Relaxed structures: LiPdH

Films of LiPdH with (110) faces were cut to different thicknesses. Each has the bulk's composition, and bare surfaces. The in-plane lattice was held at the bulk's, and all atoms relaxed.

The (110) surface of LiPdH (P4/mmm), 3.9 Å film, relaxed in r2SCAN:
6
Lattice="3.9205 0 0 0 3.9276 0 0 0 14.949" pbc="T T F"
H 1.96 1.964 6.225
Li 0 1.964 6.26
Pd 1.96 0 6.615
Pd 1.96 1.964 8.334
Li 0 0 8.689
H 1.96 0 8.724

The (110) surface of LiPdH (P4/mmm), 3.9 Å film, relaxed in PBEsol:
6
Lattice="3.9259 0 0 0 3.8979 0 0 0 14.949" pbc="T T F"
Li 0 1.949 6.296
H 1.963 1.949 6.287
Pd 1.963 0 6.616
Pd 1.963 1.949 8.333
Li 0 0 8.653
H 1.963 0 8.662

The (110) surface of LiPdH (P4/mmm), 9.7 Å film, relaxed in r2SCAN:
15
Lattice="3.9205 0 0 0 3.9276 0 0 0 20.7958" pbc="T T F"
Li 0 1.964 6.237
H 1.96 1.964 6.413
Pd 1.96 0 6.587
Li 0 0 8.391
Pd 1.96 1.964 8.415
H 1.96 0 8.586
Pd 1.96 0 10.398
Li 0 1.964 10.398
H 1.96 1.964 10.398
H 1.96 0 12.21
Li 0 0 12.404
Pd 1.96 1.964 12.38
Pd 1.96 0 14.209
H 1.96 1.964 14.383
Li 0 1.964 14.559

The (110) surface of LiPdH (P4/mmm), 9.7 Å film, relaxed in PBEsol:
15
Lattice="3.9259 0 0 0 3.8979 0 0 0 20.7958" pbc="T T F"
Li 0 1.949 6.292
H 1.963 1.949 6.456
Pd 1.963 0 6.614
Li 0 0 8.416
Pd 1.963 1.949 8.433
H 1.963 0 8.577
Pd 1.963 0 10.398
Li 0 1.949 10.398
H 1.963 1.949 10.398
H 1.963 0 12.219
Li 0 0 12.38
Pd 1.963 1.949 12.363
Pd 1.963 0 14.181
H 1.963 1.949 14.339
Li 0 1.949 14.504

The (110) surface of LiPdH (P4/mmm), 15.6 Å film, relaxed in r2SCAN:
24
Lattice="3.9205 0 0 0 3.9276 0 0 0 26.6427" pbc="T T F"
Li 0 1.964 6.174
H 1.96 1.964 6.332
Pd 1.96 0 6.55
Li 0 0 8.352
Pd 1.96 1.964 8.388
H 1.96 0 8.528
Li 0 1.964 10.321
Pd 1.96 0 10.366
H 1.96 1.964 10.432
Li 0 0 12.321
H 1.96 0 12.338
Pd 1.96 1.964 12.339
Pd 1.96 0 14.304
Li 0 1.964 14.322
H 1.96 1.964 14.305
H 1.96 0 16.211
Li 0 0 16.322
Pd 1.96 1.964 16.276
H 1.96 1.964 18.115
Pd 1.96 0 18.255
Li 0 1.964 18.291
Pd 1.96 1.964 20.093
H 1.96 0 20.311
Li 0 0 20.469

The (110) surface of LiPdH (P4/mmm), 15.6 Å film, relaxed in PBEsol:
24
Lattice="3.9259 0 0 0 3.8979 0 0 0 26.6427" pbc="T T F"
Li 0 1.949 6.272
H 1.963 1.949 6.443
Pd 1.963 0 6.608
Li 0 0 8.41
Pd 1.963 1.949 8.436
H 1.963 0 8.553
Pd 1.963 0 10.396
Li 0 1.949 10.366
H 1.963 1.949 10.404
Li 0 0 12.338
H 1.963 0 12.326
Pd 1.963 1.949 12.349
Pd 1.963 0 14.294
Li 0 1.949 14.305
H 1.963 1.949 14.316
H 1.963 0 16.239
Pd 1.963 1.949 16.247
Li 0 0 16.277
H 1.963 1.949 18.089
Pd 1.963 0 18.207
Li 0 1.949 18.233
Pd 1.963 1.949 20.035
H 1.963 0 20.2
Li 0 0 20.37

The (110) surface of LiPdH (P4/mmm), 21.4 Å film, relaxed in r2SCAN:
33
Lattice="3.9205 0 0 0 3.9276 0 0 0 32.4896" pbc="T T F"
Li 0 1.964 6.119
H 1.96 1.964 6.278
Pd 1.96 0 6.501
Li 0 0 8.296
Pd 1.96 1.964 8.331
H 1.96 0 8.498
Pd 1.96 0 10.323
Li 0 1.964 10.275
H 1.96 1.964 10.437
H 1.96 0 12.223
Li 0 0 12.313
Pd 1.96 1.964 12.311
H 1.96 1.964 14.18
Pd 1.96 0 14.292
Li 0 1.964 14.303
Li 0 0 16.245
H 1.96 0 16.245
Pd 1.96 1.964 16.245
Pd 1.96 0 18.197
Li 0 1.964 18.186
H 1.96 1.964 18.309
Li 0 0 20.177
Pd 1.96 1.964 20.179
H 1.96 0 20.266
H 1.96 1.964 22.052
Pd 1.96 0 22.166
Li 0 1.964 22.214
H 1.96 0 23.991
Li 0 0 24.194
Pd 1.96 1.964 24.159
Pd 1.96 0 25.988
H 1.96 1.964 26.211
Li 0 1.964 26.37

The (110) surface of LiPdH (P4/mmm), 21.4 Å film, relaxed in PBEsol:
33
Lattice="3.9259 0 0 0 3.8979 0 0 0 32.4896" pbc="T T F"
Li 0 1.949 6.27
H 1.963 1.949 6.433
Pd 1.963 0 6.607
Li 0 0 8.404
Pd 1.963 1.949 8.43
H 1.963 0 8.557
Pd 1.963 0 10.395
Li 0 1.949 10.36
H 1.963 1.949 10.432
H 1.963 0 12.313
Li 0 0 12.352
Pd 1.963 1.949 12.353
Pd 1.963 0 14.304
Li 0 1.949 14.313
H 1.963 1.949 14.262
Li 0 0 16.245
H 1.963 0 16.245
Pd 1.963 1.949 16.245
Pd 1.963 0 18.185
Li 0 1.949 18.177
H 1.963 1.949 18.228
Li 0 0 20.137
Pd 1.963 1.949 20.137
H 1.963 0 20.177
Pd 1.963 0 22.095
Li 0 1.949 22.129
H 1.963 1.949 22.057
H 1.963 0 23.932
Li 0 0 24.085
Pd 1.963 1.949 24.06
Pd 1.963 0 25.882
H 1.963 1.949 26.057
Li 0 1.949 26.22
